Relaxed structures: Ga4Sn3Pb

In Ga4Sn3Pb, every Pb atom was replaced by Si or Ge. Each began in the structure of Ga4Sn3Pb, and the atoms and the lattice relaxed within its symmetry.

Ga4Sn3Ge (I-42m), held on the lattice of Ga4Sn3Pb, relaxed in PBEsol:
{"group": "I-42m", "cell": {"a": 7.762, "c": 6.162}, "sites": [["Ga", "8i", 0.2322, 0.2322, 0.393], ["Ge", "2b", 0, 0, 0.5], ["Sn", "2a", 0, 0, 0], ["Sn", "4d", 0, 0.5, 0.25]]}
